Computed properties of NaLiPd6 (C2/m)

The starting structure is that of NaAg3 (I4/mmm), with Ag replaced by Pd and half of the Na replaced by Li in one ordered arrangement.

Method
We optimised the atoms and lattice with plane-wave r2SCAN in VASP, keeping the symmetry. For comparison we relaxed it with PBEsol (VASP) and the machine-learned potential PET-OMat-S.

Computing times, on virtual CPUs of a shared Intel Xeon server
Method | k-points | One run
r2SCAN (VASP) | 12×12×6 | 4.2 min on 8 CPUs
PBEsol (VASP) | 12×12×6 | 5 min on 2 CPUs
PET-OMat-S | n/a | under 1 s on 1 CPU
One run is the wall time to compute the 8-atom cell from scratch, at fixed geometry with those k-points, plus any analysis of its bands, orbitals and charges, which differs between methods.

The density of states is a broadened average over interpolated bands, and can be 20% or more from the value at the Fermi level itself.

Structure
The crystal is monoclinic (C2/m). Its primitive cell in JSON:
{"lattice_angstrom": [[-1.9422, -4.4332, 0.0065], [1.9422, -4.4332, 0.0065], [0.0, 3.4002, 6.981]], "species": ["Li", "Na", "Pd", "Pd", "Pd", "Pd", "Pd", "Pd"], "fractional": [[0.0, 0.0, 0.0], [0.0, 0.0, 0.5], [0.7516, 0.7516, 0.6317], [0.2486, 0.2486, 0.8793], [0.4972, 0.4972, 0.761], [0.7514, 0.7514, 0.1207], [0.2484, 0.2484, 0.3683], [0.5028, 0.5028, 0.239]]}

Stability
At 0 K, PET-OMat-S finds no imaginary vibration in a supercell of 64 atoms.

Properties
Formation energy (eV/atom): r2SCAN gives −0.120, PBEsol gives −0.057, PET-OMat-S gives −0.125
Volume per atom (Å³): r2SCAN gives 15.04, PBEsol gives 14.65, PET-OMat-S gives 15.45
Bulk modulus (GPa): PET-OMat-S gives 108
Density of states at E_F (states/eV per atom): r2SCAN gives 1.07, PBEsol gives 1.16

It has no band gap in r2SCAN, and the states at the Fermi level are mainly Pd d.